Relaxed structures: PtCu3

In PtCu3, one Pt atom in 8 was replaced by Cd, Pb or Bi. All runs used one cell of 32 atoms, in which the atoms and the lattice relaxed.

Cd substituting for Pt in PtCu3 (Pm-3m), 1 in 8, relaxed in r2SCAN:
{"group": "Pm-3m", "cell": {"a": 7.388}, "sites": [["Cd", "1a", 0, 0, 0], ["Cu", "12i", 0, 0.2531, 0.2531], ["Cu", "12j", 0.2506, 0.2506, 0.5], ["Pt", "1b", 0.5, 0.5, 0.5], ["Pt", "3c", 0, 0.5, 0.5], ["Pt", "3d", 0, 0, 0.5]]}

Cd substituting for Pt in PtCu3 (Pm-3m), 1 in 8, relaxed in PBEsol:
{"group": "Pm-3m", "cell": {"a": 7.354}, "sites": [["Cd", "1a", 0, 0, 0], ["Cu", "12i", 0, 0.2529, 0.2529], ["Cu", "12j", 0.2506, 0.2506, 0.5], ["Pt", "1b", 0.5, 0.5, 0.5], ["Pt", "3c", 0, 0.5, 0.5], ["Pt", "3d", 0, 0, 0.5]]}

Cd substituting for Pt in PtCu3 (Pm-3m), 1 in 8, relaxed in HSE12s:
{"group": "Pm-3m", "cell": {"a": 7.463}, "sites": [["Cd", "1a", 0, 0, 0], ["Cu", "12i", 0, 0.2538, 0.2538], ["Cu", "12j", 0.2508, 0.2508, 0.5], ["Pt", "1b", 0.5, 0.5, 0.5], ["Pt", "3c", 0, 0.5, 0.5], ["Pt", "3d", 0, 0, 0.5]]}

Cd substituting for Pt in PtCu3 (Pm-3m), 1 in 8, relaxed in HSE06:
{"group": "Pm-3m", "cell": {"a": 7.45}, "sites": [["Cd", "1a", 0, 0, 0], ["Cu", "12i", 0, 0.2536, 0.2536], ["Cu", "12j", 0.2508, 0.2508, 0.5], ["Pt", "1b", 0.5, 0.5, 0.5], ["Pt", "3c", 0, 0.5, 0.5], ["Pt", "3d", 0, 0, 0.5]]}

Pb substituting for Pt in PtCu3 (Pm-3m), 1 in 8, relaxed in r2SCAN:
{"group": "Pm-3m", "cell": {"a": 7.418}, "sites": [["Cu", "12i", 0, 0.2568, 0.2568], ["Cu", "12j", 0.2514, 0.2514, 0.5], ["Pb", "1a", 0, 0, 0], ["Pt", "1b", 0.5, 0.5, 0.5], ["Pt", "3c", 0, 0.5, 0.5], ["Pt", "3d", 0, 0, 0.5]]}

Pb substituting for Pt in PtCu3 (Pm-3m), 1 in 8, relaxed in PBEsol:
{"group": "Pm-3m", "cell": {"a": 7.382}, "sites": [["Cu", "12i", 0, 0.2565, 0.2565], ["Cu", "12j", 0.2513, 0.2513, 0.5], ["Pb", "1a", 0, 0, 0], ["Pt", "1b", 0.5, 0.5, 0.5], ["Pt", "3c", 0, 0.5, 0.5], ["Pt", "3d", 0, 0, 0.5]]}

Pb substituting for Pt in PtCu3 (Pm-3m), 1 in 8, relaxed in HSE12s:
{"group": "Pm-3m", "cell": {"a": 7.489}, "sites": [["Cu", "12i", 0, 0.2572, 0.2572], ["Cu", "12j", 0.2516, 0.2516, 0.5], ["Pb", "1a", 0, 0, 0], ["Pt", "1b", 0.5, 0.5, 0.5], ["Pt", "3c", 0, 0.5, 0.5], ["Pt", "3d", 0, 0, 0.5]]}

Pb substituting for Pt in PtCu3 (Pm-3m), 1 in 8, relaxed in HSE06:
{"group": "Pm-3m", "cell": {"a": 7.476}, "sites": [["Cu", "12i", 0, 0.257, 0.257], ["Cu", "12j", 0.2516, 0.2516, 0.5], ["Pb", "1a", 0, 0, 0], ["Pt", "1b", 0.5, 0.5, 0.5], ["Pt", "3c", 0, 0.5, 0.5], ["Pt", "3d", 0, 0, 0.5]]}

Bi substituting for Pt in PtCu3 (Pm-3m), 1 in 8, relaxed in r2SCAN:
{"group": "Pm-3m", "cell": {"a": 7.43}, "sites": [["Bi", "1a", 0, 0, 0], ["Cu", "12i", 0, 0.2583, 0.2583], ["Cu", "12j", 0.2515, 0.2515, 0.5], ["Pt", "1b", 0.5, 0.5, 0.5], ["Pt", "3c", 0, 0.5, 0.5], ["Pt", "3d", 0, 0, 0.5]]}

Bi substituting for Pt in PtCu3 (Pm-3m), 1 in 8, relaxed in PBEsol:
{"group": "Pm-3m", "cell": {"a": 7.394}, "sites": [["Bi", "1a", 0, 0, 0], ["Cu", "12i", 0, 0.2579, 0.2579], ["Cu", "12j", 0.2515, 0.2515, 0.5], ["Pt", "1b", 0.5, 0.5, 0.5], ["Pt", "3c", 0, 0.5, 0.5], ["Pt", "3d", 0, 0, 0.5]]}

Bi substituting for Pt in PtCu3 (Pm-3m), 1 in 8, relaxed in HSE12s:
{"group": "Pm-3m", "cell": {"a": 7.502}, "sites": [["Bi", "1a", 0, 0, 0], ["Cu", "12i", 0, 0.2587, 0.2587], ["Cu", "12j", 0.2517, 0.2517, 0.5], ["Pt", "1b", 0.5, 0.5, 0.5], ["Pt", "3c", 0, 0.5, 0.5], ["Pt", "3d", 0, 0, 0.5]]}

Bi substituting for Pt in PtCu3 (Pm-3m), 1 in 8, relaxed in HSE06:
{"group": "Pm-3m", "cell": {"a": 7.489}, "sites": [["Bi", "1a", 0, 0, 0], ["Cu", "12i", 0, 0.2585, 0.2585], ["Cu", "12j", 0.2516, 0.2516, 0.5], ["Pt", "1b", 0.5, 0.5, 0.5], ["Pt", "3c", 0, 0.5, 0.5], ["Pt", "3d", 0, 0, 0.5]]}
